Orthorhombic NaVFeF7 from first principles

The starting structure is that of TlCdZrF7 (Cmcm), with Zr replaced by V, Tl replaced by Na, and Cd replaced by Fe.

Method
VASP relaxed the atoms and the lattice in PBE+U, with PBE PAW potentials (F, Na_pv, V_pv, Fe_pv), a 520 eV cutoff, Gaussian smearing of 0.05 eV, U = 3.25 eV on V d, U = 5.3 eV on Fe d and 4×4×3 k-points along the computed cell's own vectors. r2SCAN was run once at that geometry, with no U, from the same starting spins. The spins are collinear and spin–orbit coupling is left out, so no moment has an orbital part. An atom's moment is the part within a sphere round it, so the atoms' moments needn't add up to the cell's. In a test, such moments on V to Ni lay typically 0.2 to 0.4 μB from measured ordered moments. In a test, a search of spin orders like the one below ended with antiparallel spins for three in four known antiferromagnets, and with parallel ones for seven in eight ferromagnets.

Computing times, on virtual CPUs of a shared server
Method | k-points | Work | Runs | Total CPU time
PBE+U (VASP) | 4×4×3 | 1 cell of 20 atoms, relaxed | 6 | 1.7 h
r2SCAN (VASP) | 4×4×3 | 1 cell of 20 atoms, fixed geometry | 1 | 66 min
A total includes any relaxation, mostly from another method's geometry, and further runs for band edges, spin states, other properties or references, whose cells and meshes can differ.

A machine-learned potential finds that the relaxed structure, once disturbed, distorts and gains about 7 meV per atom or more. The PBE+U formation energy is against the pure elements, each relaxed by the same method but with no U on V or Fe. It includes the fitted corrections of Wang et al. (2021) that the Materials Project uses: −0.462 eV for each F, −1.700 eV for each V and −2.256 eV for each Fe. In a test on known compounds, such values lay typically 0.05 eV per atom from measured enthalpies, and over 0.18 in one case of ten. It doesn't show whether the crystal is stable against other compounds.

Structure
The crystal is orthorhombic (Cmcm). Its 20-atom cell in POSCAR format:
NaVFeF7
1.0
3.2064 -5.1178 0
3.2064 5.1178 0
0 0 7.8324
F Na V Fe
14 2 2 2
Direct
0.7979 0.2021 0.5053
0.8314 0.5485 0.75
0.4515 0.1686 0.75
0.1686 0.4515 0.25
0.7979 0.2021 0.9947
0.2021 0.7979 0.4947
0.8283 0.5431 0.25
0.4569 0.1717 0.25
0.5485 0.8314 0.25
0.5431 0.8283 0.75
0.2021 0.7979 0.0053
0.1717 0.4569 0.75
0.0003 0.9997 0.75
0.9997 0.0003 0.25
0.5 0.5 0.5
0.5 0.5 0
0.1944 0.8056 0.75
0.8056 0.1944 0.25
0.8064 0.1936 0.75
0.1936 0.8064 0.25

Spin moments in μB, in the same order of atoms:
PBE+U: 0.06 0.05 0.05 −0.05 0.06 −0.06 −0.05 −0.05 −0.05 0.05 −0.06 0.05 0.06 −0.06 0.00 0.00 1.90 −1.90 4.43 −4.43
r2SCAN: 0.08 0.06 0.06 −0.06 0.08 −0.08 −0.06 −0.06 −0.06 0.06 −0.08 0.06 0.07 −0.07 0.00 0.00 1.80 −1.80 4.24 −4.24

Results
Property | Method and value
Net spin moment of the 20-atom cell | PBE+U gives 0.00 μB, r2SCAN gives 0.00 μB
Formation energy | PBE+U gives −2.914 eV/atom
Volume | PBE+U gives 12.85 Å³ per atom

In PBE+U the state given has antiparallel spins that cancel, and a gap at the computed k-points. Its spins started with sizes of 3 μB on V and 5 μB on Fe. The crystal was first relaxed from a start with parallel spins, and two other patterns of signs were then tried at that geometry. The lower lay 11 meV per atom of Fe or V below the first state, so it was relaxed in its turn and is the one given. The first had parallel spins, with a net moment of 14.00 μB for this cell. An order that wasn't tried may lie lower. The relaxation kept the symmetry of the atoms and their starting spins. Any distortions of under 0.02 Å were then averaged out.